Crystal record: Li2Y2I5Br3 (Cm)

This crystal was modelled from LiYI4 (P2/m) by replacing 37.5% of the I by Br in an ordered pattern.

Method
VASP relaxed the cell in HSE06+D3, with PBE PAW potentials (Li_sv, Br, Y_sv, I_GW), a 520 eV cutoff, Gaussian smearing of 0.02 eV, 25% exact exchange screened at 0.2 1/Å, and energies, forces and stresses corrected to twice the k-points along each axis by r2SCAN's change. A copy was also relaxed with r2SCAN+D3(BJ) (VASP) and the machine-learned potential PET-MAD-S 1.6+D3(BJ).

Computing times, on virtual CPUs of a shared Intel Xeon server
Method | k-points | One run
HSE06+D3 (VASP) | 2×2×2 | 6.9 min on 12 CPUs
r2SCAN+D3(BJ) (VASP) | 4×4×4 | 5.7 min on 6 CPUs
DD-PBE0 (VASP) | 2×2×2 | 6.1 min on 8 CPUs
PET-MAD-S 1.6+D3(BJ) | n/a | under 1 s on 1 CPU
One run is the wall time to compute the 12-atom cell from scratch, at fixed geometry with those k-points, plus any analysis of its bands, orbitals and charges, which differs between methods. One run of DD-PBE0 (VASP) leaves out the run for its permittivity. Semilocal runs correct the energies, forces and stresses of HSE06+D3 (VASP) for a coarse k-mesh, and a single run's time leaves them out.

Spin-orbit coupling is left out of the properties listed below, though the crystal holds I. The formation energy's elemental references include the Br2 molecule and the I2 molecule. HSE06+D3 (VASP): In tests on layered crystals, this functional mostly had a layer's own lattice within 1%, but put the layers 2 to 3% too far apart. The HSE06+D3 k-mesh is coarse, which can put its gap about 0.05 eV off.

Structure
Monoclinic, Cm (No. 8), with a = 14.504 Å, b = 8.425 Å, c = 8.661 Å, β = 126.0°
Li 2a (0.0001, 0, 0), 2a (0.5013, 0, 0.000)
Y 4b (0.2491, 0.253, 0.994)
Br 2a (0.2504, 0, 0.779), 2a (0.7510, 0, 0.775), 2a (0.7471, 0, 0.214)
I 2a (0.2552, 0, 0.252), 4b (0.0024, 0.250, 0.239), 4b (0.4959, 0.251, 0.757)

Properties
Method | Band gap (eV) | Formation energy (eV/atom) | Volume per atom (Å³) | Bulk modulus (GPa)
HSE06+D3 | 3.38 | n/a | 35.67 | n/a
r2SCAN+D3(BJ) | 2.71 | −1.946 | 34.33 | n/a
PET-MAD-S 1.6+D3(BJ) | n/a | −1.945 | 33.94 | 14

In HSE06+D3 the gap is indirect; the valence edge is mainly I p; the conduction edge is mainly Y d.

Stability
At 0 K, PET-MAD-S 1.6+D3(BJ) finds no imaginary vibration at the zone centre. Its HSE06+D3 energy of mixing from LiYI4 and LiYBr4 in the P2/m structure is +5 meV/atom.